Computed properties of Ta2NbMo3 (C2/m)

The starting structure is that of Mo (Im-3m), with 1/3 of the Mo replaced by Ta and 1/6 of the Mo replaced by Nb in one ordered arrangement.

The geometry is from r2SCAN (VASP, 450 eV cutoff) under symmetry constraints. Values from PBEsol (VASP) and the machine-learned potential PET-MAD-S 1.6 follow a separate relaxation.

Computing times, on virtual CPUs of a shared Intel Xeon server
Method | k-points | One run
r2SCAN (VASP) | 12×12×6 | not given
r2SCAN (GPAW) | 12×12×6 | 10 min on 8 CPUs
PBEsol (VASP) | 12×12×6 | not given
v2-sregTM (VASP) | 12×12×6 | not given
PET-MAD-S 1.6 | n/a | under 1 s on 1 CPU
One run is the wall time to compute the 6-atom cell from scratch, at fixed geometry with those k-points, plus any analysis of its bands, orbitals and charges, which differs between methods.

The density of states is a broadened average over interpolated bands, and can be 20% or more from the value at the Fermi level itself.

The crystal is monoclinic (C2/m). Its primitive cell in POSCAR format:
Ta2NbMo3
1.0
5.1113 -1.6057 -0.0438
5.1113 1.6057 -0.0438
-2.0973 0 6.1363
Nb Mo Ta
1 3 2
Direct
0 0 0.5
0 0 0
0.6661 0.6661 0.8385
0.3339 0.3339 0.1615
0.3332 0.3332 0.6762
0.6668 0.6668 0.3238

At 0 K, PET-MAD-S 1.6 finds no imaginary vibration in a supercell of 48 atoms.

Formation energy (eV/atom): r2SCAN gives −0.112, PBEsol gives −0.110, PET-MAD-S 1.6 gives −0.091
Volume per atom (Å³): r2SCAN gives 16.74, PBEsol gives 16.36, PET-MAD-S 1.6 gives 16.84
Bulk modulus (GPa): PET-MAD-S 1.6 gives 159
Density of states within 0.4 eV of E_F (states/eV per atom): r2SCAN gives 0.69, PBEsol gives 0.69

It has no band gap in r2SCAN, and the states at the Fermi level are mainly Mo d and Ta d.